Relaxed structures: MoSSe

In MoSSe, one Mo atom in 8 (next to 6 Se) was replaced by In or Bi. All runs used one cell of 24 atoms, in which the atoms and the lattice relaxed.

In substituting for Mo (next to 6 Se) in MoSSe (P-6m2), 1 in 8, spin-polarized, relaxed in PBE+D3(BJ) (VASP):
{"group": "P-6m2", "cell": {"a": 6.444, "c": 12.593}, "sites": [["In", "1c", "1/3", "2/3", 0], ["Mo", "1b", 0, 0, 0.5], ["Mo", "3j", 0.3369, 0.1684, 0], ["Mo", "3k", 0.5, 0.0001, 0.5], ["S", "2h", "1/3", "2/3", 0.3777], ["S", "6n", 0.3327, 0.1664, 0.3775], ["Se", "2g", 0, 0, 0.132], ["Se", "6n", 0.5116, 0.0232, 0.1461]]}

Bi substituting for Mo (next to 6 Se) in MoSSe (P-6m2), 1 in 8, relaxed in PBE+D3(BJ) (VASP):
{"group": "P-6m2", "cell": {"a": 6.521, "c": 12.549}, "sites": [["Bi", "1c", "1/3", "2/3", 0], ["Mo", "1b", 0, 0, 0.5], ["Mo", "3j", 0.3378, 0.1689, 0], ["Mo", "3k", 0, 0.5, 0.5], ["S", "2h", "1/3", "2/3", 0.378], ["S", "6n", 0.3325, 0.1662, 0.3781], ["Se", "2g", 0, 0, 0.1312], ["Se", "6n", 0.5179, 0.0359, 0.1475]]}
